Relaxed structures: HfSnSe4

In a sheet of HfSnSe4, every Hf atom was replaced by Ti or Zr. Each began in the structure of HfSnSe4, and the atoms and the in-plane lattice relaxed within its symmetry.

A sheet of TiSnSe4, held on the lattice of HfSnSe4, relaxed in PBEsol (GPAW):
6
Lattice="6.635 0 0 0 3.7138 0 0 0 16.1751" pbc="T T F"
Se 2.071 0 6.557
Se 5.635 1.857 6.591
Ti 0 0 8.088
Sn 3.318 1.857 8.088
Se 4.564 0 9.618
Se 1 1.857 9.584
